Relaxed structures: Ta2VC2Si

In Ta2VC2Si, every V atom was replaced by Nb, Mo or W. Each began in the structure of Ta2VC2Si, and the atoms and the lattice relaxed within its symmetry.

Ta2VC2Si (I4mm), relaxed in MS0 (VASP):
{"group": "I4mm", "cell": {"a": 2.987, "c": 17.301}, "sites": [["C", "2a", 0, 0, 0.4854], ["C", "2a", 0, 0, 0.854], ["Si", "2a", 0, 0, 0.2131], ["Ta", "2a", 0, 0, 0.6099], ["Ta", "2a", 0, 0, 0.9785], ["V", "2a", 0, 0, 0.3592]]}

Ta2VC2Si (I4mm), relaxed in HSE06 (our DFT code):
{"group": "I4mm", "cell": {"a": 2.986, "c": 17.242}, "sites": [["C", "2a", 0, 0, 0.485], ["C", "2a", 0, 0, 0.8542], ["Si", "2a", 0, 0, 0.2137], ["Ta", "2a", 0, 0, 0.6101], ["Ta", "2a", 0, 0, 0.9778], ["V", "2a", 0, 0, 0.3592]]}

Ta2NbC2Si (I4mm), relaxed in r2SCAN (our DFT code):
{"group": "I4mm", "cell": {"a": 3.082, "c": 17.802}, "sites": [["C", "2a", 0, 0, 0.4868], ["C", "2a", 0, 0, 0.8588], ["Nb", "2a", 0, 0, 0.3597], ["Si", "2a", 0, 0, 0.2055], ["Ta", "2a", 0, 0, 0.6072], ["Ta", "2a", 0, 0, 0.982]]}

Ta2NbC2Si (I4mm), relaxed in PBEsol (our DFT code):
{"group": "I4mm", "cell": {"a": 3.065, "c": 17.669}, "sites": [["C", "2a", 0, 0, 0.4871], ["C", "2a", 0, 0, 0.8576], ["Nb", "2a", 0, 0, 0.36], ["Si", "2a", 0, 0, 0.2061], ["Ta", "2a", 0, 0, 0.6076], ["Ta", "2a", 0, 0, 0.9815]]}

Ta2NbC2Si (I4mm), relaxed in MS0 (VASP):
{"group": "I4mm", "cell": {"a": 3.071, "c": 17.75}, "sites": [["C", "2a", 0, 0, 0.4873], ["C", "2a", 0, 0, 0.858], ["Nb", "2a", 0, 0, 0.3601], ["Si", "2a", 0, 0, 0.2055], ["Ta", "2a", 0, 0, 0.6072], ["Ta", "2a", 0, 0, 0.982]]}

Ta2NbC2Si (I4mm), relaxed in HSE06 (our DFT code):
{"group": "I4mm", "cell": {"a": 3.071, "c": 17.739}, "sites": [["C", "2a", 0, 0, 0.487], ["C", "2a", 0, 0, 0.8585], ["Nb", "2a", 0, 0, 0.3597], ["Si", "2a", 0, 0, 0.2061], ["Ta", "2a", 0, 0, 0.6071], ["Ta", "2a", 0, 0, 0.9815]]}

Ta2MoC2Si (I4mm), relaxed in PBEsol (our DFT code):
{"group": "I4mm", "cell": {"a": 3.025, "c": 17.296}, "sites": [["C", "2a", 0, 0, 0.4903], ["C", "2a", 0, 0, 0.8503], ["Mo", "2a", 0, 0, 0.3597], ["Si", "2a", 0, 0, 0.211], ["Ta", "2a", 0, 0, 0.6111], ["Ta", "2a", 0, 0, 0.9776]]}

Ta2MoC2Si (I4mm), relaxed in MS0 (VASP):
{"group": "I4mm", "cell": {"a": 3.031, "c": 17.375}, "sites": [["C", "2a", 0, 0, 0.491], ["C", "2a", 0, 0, 0.8504], ["Mo", "2a", 0, 0, 0.3597], ["Si", "2a", 0, 0, 0.2103], ["Ta", "2a", 0, 0, 0.6109], ["Ta", "2a", 0, 0, 0.9777]]}

Ta2MoC2Si (I4mm), relaxed in HSE06 (our DFT code):
{"group": "I4mm", "cell": {"a": 3.032, "c": 17.314}, "sites": [["C", "2a", 0, 0, 0.4906], ["C", "2a", 0, 0, 0.8507], ["Mo", "2a", 0, 0, 0.3595], ["Si", "2a", 0, 0, 0.211], ["Ta", "2a", 0, 0, 0.6112], ["Ta", "2a", 0, 0, 0.977]]}

Ta2WC2Si (I4mm), relaxed in PBEsol (our DFT code):
{"group": "I4mm", "cell": {"a": 3.035, "c": 17.232}, "sites": [["C", "2a", 0, 0, 0.4892], ["C", "2a", 0, 0, 0.8508], ["Si", "2a", 0, 0, 0.2097], ["Ta", "2a", 0, 0, 0.6109], ["Ta", "2a", 0, 0, 0.9791], ["W", "2a", 0, 0, 0.3603]]}

Ta2WC2Si (I4mm), relaxed in MS0 (VASP):
{"group": "I4mm", "cell": {"a": 3.038, "c": 17.274}, "sites": [["C", "2a", 0, 0, 0.4898], ["C", "2a", 0, 0, 0.8505], ["Si", "2a", 0, 0, 0.2094], ["Ta", "2a", 0, 0, 0.611], ["Ta", "2a", 0, 0, 0.9792], ["W", "2a", 0, 0, 0.3602]]}

Ta2WC2Si (I4mm), relaxed in HSE06 (our DFT code):
{"group": "I4mm", "cell": {"a": 3.037, "c": 17.297}, "sites": [["C", "2a", 0, 0, 0.4896], ["C", "2a", 0, 0, 0.8509], ["Si", "2a", 0, 0, 0.2102], ["Ta", "2a", 0, 0, 0.6108], ["Ta", "2a", 0, 0, 0.9785], ["W", "2a", 0, 0, 0.36]]}

Ta2NbC2Si (I4mm), held on the lattice of Ta2VC2Si, relaxed in r2SCAN (our DFT code):
{"group": "I4mm", "cell": {"a": 2.997, "c": 17.386}, "sites": [["C", "2a", 0, 0, 0.488], ["C", "2a", 0, 0, 0.8552], ["Nb", "2a", 0, 0, 0.3581], ["Si", "2a", 0, 0, 0.2073], ["Ta", "2a", 0, 0, 0.6094], ["Ta", "2a", 0, 0, 0.982]]}

Ta2NbC2Si (I4mm), held on the lattice of Ta2VC2Si, relaxed in PBEsol (our DFT code):
{"group": "I4mm", "cell": {"a": 2.98, "c": 17.25}, "sites": [["C", "2a", 0, 0, 0.4883], ["C", "2a", 0, 0, 0.8538], ["Nb", "2a", 0, 0, 0.3586], ["Si", "2a", 0, 0, 0.2081], ["Ta", "2a", 0, 0, 0.6098], ["Ta", "2a", 0, 0, 0.9815]]}

Ta2NbC2Si (I4mm), held on the lattice of Ta2VC2Si, relaxed in MS0 (VASP):
{"group": "I4mm", "cell": {"a": 2.987, "c": 17.3}, "sites": [["C", "2a", 0, 0, 0.4884], ["C", "2a", 0, 0, 0.854], ["Nb", "2a", 0, 0, 0.3586], ["Si", "2a", 0, 0, 0.2074], ["Ta", "2a", 0, 0, 0.6096], ["Ta", "2a", 0, 0, 0.9821]]}

Ta2NbC2Si (I4mm), held on the lattice of Ta2VC2Si, relaxed in HSE06 (our DFT code):
{"group": "I4mm", "cell": {"a": 2.986, "c": 17.242}, "sites": [["C", "2a", 0, 0, 0.4881], ["C", "2a", 0, 0, 0.8547], ["Nb", "2a", 0, 0, 0.3581], ["Si", "2a", 0, 0, 0.2078], ["Ta", "2a", 0, 0, 0.6096], ["Ta", "2a", 0, 0, 0.9817]]}
